Relaxed structures: InGaS3

Shear strain was applied to InGaS3 between [11-20] and [1-100]. The strain is the decrease of the right angle between them, in hundredths of a radian. Only the atoms relaxed in the strained cells.

InGaS3 (R3c), +1.5% shear strain between [11-20] and [1-100], relaxed in PBE (VASP):
10
Lattice="0.0279 3.7201 5.7747 -3.2357 -1.8842 5.7747 3.2078 -1.8359 5.7747" pbc="T T T"
In -0.011 0.006 2.45
Ga 0.014 0.017 6.187
S 0.829 -1.976 7.219
S -2.146 0.249 7.23
S 1.314 1.738 7.232
S -1.313 -2.006 10.108
S 2.375 -0.117 10.122
S -1.064 2.112 10.112
In -0.011 -0.007 11.112
Ga 0.014 -0.016 14.849

InGaS3 (R3c), +3% shear strain between [11-20] and [1-100], relaxed in PBE (VASP):
10
Lattice="0.0558 3.7201 5.7747 -3.2496 -1.9084 5.7747 3.1938 -1.8117 5.7747" pbc="T T T"
In -0.023 0.012 2.45
Ga 0.028 0.034 6.189
S 0.815 -1.962 7.21
S -2.147 0.235 7.232
S 1.327 1.751 7.236
S -1.326 -2.019 10.102
S 2.373 -0.105 10.13
S -1.052 2.1 10.109
In -0.022 -0.015 11.112
Ga 0.027 -0.031 14.851

InGaS3 (R3c), +4.5% shear strain between [11-20] and [1-100], relaxed in PBE (VASP):
10
Lattice="0.0837 3.7201 5.7747 -3.2636 -1.9326 5.7747 3.1799 -1.7876 5.7747" pbc="T T T"
In -0.034 0.019 2.449
Ga 0.044 0.051 6.191
S 0.8 -1.947 7.202
S -2.146 0.221 7.234
S 1.34 1.763 7.24
S -1.339 -2.03 10.094
S 2.37 -0.093 10.137
S -1.04 2.088 10.106
In -0.033 -0.023 11.112
Ga 0.039 -0.047 14.855
